Relaxed structures: LiRuF6

One point defect at a time was put into LiRuF6: He interstitial; H interstitial; Xe interstitial. The perfect cell has 24 atoms. Its lattice was held, and the atoms relaxed.

LiRuF6 (P312), spin-polarized, relaxed in LDA (SIESTA):
{"group": "P312", "cell": {"a": 4.682, "c": 4.445}, "sites": [["F", "6l", 0.0098, 0.3429, 0.2563], ["Li", "1a", 0, 0, 0], ["Ru", "1d", "1/3", "2/3", 0.5]]}

A neutral He interstitial in LiRuF6 (P312), 24-atom cell, spin-polarized, relaxed in r2SCAN (VASP):
{"group": "R32", "cell": {"a": 8.368, "c": 13.712}, "sites": [["F", "18f", 0.0916, 0.5518, 0.5793], ["F", "18f", 0.1004, 0.5551, 0.9115], ["F", "18f", 0.1031, 0.5594, 0.2475], ["He", "3a", 0, 0, 0], ["Li", "9d", 0, 0.3375, 0], ["Ru", "9e", 0, 0.6686, 0.5]]}

A neutral He interstitial in LiRuF6 (P312), 24-atom cell, spin-polarized, relaxed in PBEsol (VASP):
{"group": "R32", "cell": {"a": 8.469, "c": 13.821}, "sites": [["F", "18f", 0.0901, 0.5536, 0.579], ["F", "18f", 0.0984, 0.5553, 0.9104], ["F", "18f", 0.102, 0.5609, 0.2469], ["He", "3a", 0, 0, 0], ["Li", "9d", 0, 0.3374, 0], ["Ru", "9e", 0, 0.6688, 0.5]]}

A neutral H interstitial in LiRuF6 (P312), 24-atom cell, spin-polarized, relaxed in r2SCAN (VASP):
25
Lattice="-2.4155 4.1838 4.5706 -2.4155 -4.1838 4.5706 4.831 0 4.5706" pbc="T T T"
F -1.63 -2.69 3.376
F 0.902 -1.307 3.44
F -1.576 -0.064 3.372
F 3.221 0.015 3.434
F 0.75 1.493 3.434
F -1.507 2.864 3.436
Li -2.348 -4.022 4.552
Li -0.04 0.06 4.619
F -0.887 -1.342 5.804
F 1.614 -0.074 5.798
F -0.701 1.451 5.865
Ru -2.399 -1.368 6.904
Ru 2.384 -1.379 6.886
Ru 0.002 2.863 6.921
F 0.912 -1.314 8.032
F -1.601 -0.068 7.999
F 0.845 1.571 8.248
H 1.235 2.112 9.189
Li -0.075 -0.086 9.256
F 1.509 2.72 10.13
F -3.206 -0.078 10.346
F 1.705 -2.709 10.38
F -0.87 -1.373 10.432
F 1.629 -0.073 10.372
F -0.786 1.441 10.374

A neutral H interstitial in LiRuF6 (P312), 24-atom cell, spin-polarized, relaxed in PBEsol (VASP):
25
Lattice="-2.4449 4.2347 4.6069 -2.4449 -4.2347 4.6069 4.8898 0 4.6069" pbc="T T T"
F -1.662 -2.714 3.383
F -1.594 -0.095 3.354
F 0.93 -1.311 3.465
F 3.251 -0.003 3.454
F 0.74 1.525 3.455
F -1.51 2.904 3.459
Li -2.343 -4.05 4.585
Li -0.034 0.056 4.655
F 1.632 -0.095 5.845
F -0.919 -1.348 5.856
F -0.683 1.483 5.957
Ru 2.411 -1.401 6.929
Ru -2.432 -1.382 6.959
Ru 0.006 2.902 6.988
F 0.95 -1.334 8.083
F -1.627 -0.089 8.06
F 0.842 1.618 8.308
Li -0.078 -0.126 9.332
H 1.21 2.161 9.262
F 1.496 2.751 10.217
F -3.228 -0.101 10.441
F 1.74 -2.726 10.464
F -0.893 -1.384 10.535
F 1.652 -0.089 10.459
F -0.785 1.475 10.464

A neutral H interstitial in LiRuF6 (P312), 24-atom cell, spin-polarized, relaxed in LDA (SIESTA):
25
Lattice="-2.3412 4.055 4.4445 -2.3412 -4.055 4.4445 4.6823 0 4.4445" pbc="T T T"
F -1.524 -2.617 3.297
F -1.549 -0.003 3.295
F 0.817 -1.291 3.36
F 3.115 0.027 3.37
F 0.769 1.433 3.365
F -1.508 2.757 3.376
Li -2.267 -3.896 4.441
Li -0.027 0.05 4.491
F -0.826 -1.33 5.617
F 1.557 -0.009 5.622
F -0.742 1.395 5.687
Ru -2.334 -1.321 6.714
Ru 2.314 -1.325 6.697
Ru -0.006 2.766 6.73
F 0.842 -1.328 7.82
F -1.561 -0.003 7.793
F 0.839 1.468 7.998
H 1.255 2.014 8.936
Li -0.07 -0.091 8.986
F 1.52 2.648 9.873
F 1.594 -2.649 10.079
F -0.806 -1.375 10.13
F -3.082 -0.013 10.051
F 1.571 -0.02 10.052
F -0.777 1.397 10.057

A neutral Xe interstitial in LiRuF6 (P312), 24-atom cell, spin-polarized, relaxed in r2SCAN (VASP):
25
Lattice="-2.4155 4.1838 4.5706 -2.4155 -4.1838 4.5706 4.831 0 4.5706" pbc="T T T"
F 0.86 -1.122 3.373
F -1.484 -0.085 3.59
F 0.68 1.528 3.644
F -1.426 -2.71 3.664
F 3.267 -0.133 3.663
Li 0.049 -0.051 4.728
Li 2.437 1.469 4.741
F -0.967 3.164 5.082
F -2.989 -2.791 5.791
F -2.909 -0.085 5.75
F 1.802 -0.19 5.917
F -0.686 -1.293 6.013
F -3.155 2.849 6.038
F -0.504 1.28 6.131
F -0.311 -3.541 6.43
Ru -0.046 3.046 6.739
Ru -2.324 -1.376 6.928
Ru 2.602 -1.463 7.112
F -1.737 -0.046 8.03
F 1.042 -1.566 8.176
Xe 0.902 1.276 8.394
Li -4.755 0.019 9.137
F -0.878 -1.297 10.211
F -0.489 1.326 10.719
F 0.766 -1.332 12.128

A neutral Xe interstitial in LiRuF6 (P312), 24-atom cell, spin-polarized, relaxed in PBEsol (VASP):
25
Lattice="-2.4449 4.2347 4.6069 -2.4449 -4.2347 4.6069 4.8898 0 4.6069" pbc="T T T"
F 0.895 -1.141 3.389
F -1.49 -2.752 3.608
F -1.517 -0.122 3.621
F 3.335 -0.198 3.695
F 0.683 1.557 3.658
Li 0.036 -0.084 4.763
F -0.981 3.195 5.192
F -3.017 -2.801 5.822
F -2.968 -0.102 5.81
F 1.82 -0.145 5.973
F -0.724 -1.333 6.057
F 4.106 -1.333 6.065
F -0.474 1.302 6.221
F -0.273 -3.614 6.533
Ru -0.03 3.065 6.826
Ru -2.359 -1.401 6.977
Ru 2.607 -1.458 7.133
F -1.765 -0.081 8.096
F 1.053 -1.567 8.213
Xe 0.951 1.279 8.467
Li -4.768 0.035 9.206
Li 0.032 -2.697 9.382
F -0.9 -1.3 10.338
F -0.549 1.443 10.71
F 0.81 -1.38 12.27
